Relaxed structures: CoNiAs2

Films of CoNiAs2 with (11-20) faces were cut to different thicknesses. Each has the bulk's composition, and bare surfaces. The in-plane lattice was held at the bulk's, and all atoms relaxed.

CoNiAs2 (P-3m1), relaxed in PBE:
{"group": "P-3m1", "cell": {"a": 3.608, "c": 5.015}, "sites": [["As", "2d", "1/3", "2/3", 0.2402], ["Co", "1a", 0, 0, 0], ["Ni", "1b", 0, 0, 0.5]]}

The (11-20) surface of CoNiAs2 (P-3m1), 3.6 Å film, relaxed in PBE:
8
Lattice="5.0151 0 0 0 6.2491 0 0 0 14.804" pbc="T T F"
As 3.804 1.562 6.21
As 1.211 4.687 6.21
Co 0 0 7.402
Ni 2.508 0 7.402
Co 0 3.125 7.402
Ni 2.508 3.125 7.402
As 1.211 1.562 8.594
As 3.804 4.687 8.594

The (11-20) surface of CoNiAs2 (P-3m1), 5.4 Å film, relaxed in PBE:
12
Lattice="5.0151 0 0 0 6.2491 0 0 0 16.6079" pbc="T T F"
As 3.819 1.164 6.47
As 1.196 5.085 6.47
Ni 2.508 3.125 6.717
Co 0 3.125 6.877
Co 0 0 8.304
Ni 2.508 0 8.304
As 1.302 1.963 8.304
As 3.713 4.286 8.304
Co 0 3.125 9.731
Ni 2.508 3.125 9.891
As 3.819 1.164 10.138
As 1.196 5.085 10.138

The (11-20) surface of CoNiAs2 (P-3m1), 7.2 Å film, relaxed in PBE:
16
Lattice="5.0151 0 0 0 6.2491 0 0 0 18.4119" pbc="T T F"
As 3.785 1.221 6.34
As 1.23 5.028 6.34
Co 0 3.125 6.87
Ni 2.508 3.125 6.871
Co 0 0 8.045
Ni 2.508 0 8.122
As 1.194 2.05 8.447
As 3.821 4.199 8.447
As 3.821 1.075 9.965
As 1.194 5.174 9.965
Ni 2.508 3.125 10.29
Co 0 3.125 10.367
Co 0 0 11.541
Ni 2.508 0 11.541
As 1.23 1.903 12.072
As 3.785 4.346 12.072
